Relaxed structures: Zr2FeCo2

In Zr2FeCo2, every Zr atom was replaced by Ti, Nb, Hf or Ta. Each began in the structure of Zr2FeCo2, and the atoms and the lattice relaxed within its symmetry.

Ta2FeCo2 (Immm), held on the lattice of Zr2FeCo2, spin-polarized, relaxed in PBEsol (VASP):
{"group": "Immm", "cell": {"a": 3.749, "b": 5.06, "c": 7.83}, "sites": [["Co", "4g", 0, 0.2675, 0], ["Fe", "2b", 0, 0.5, 0.5], ["Ta", "4i", 0, 0, 0.2968]]}
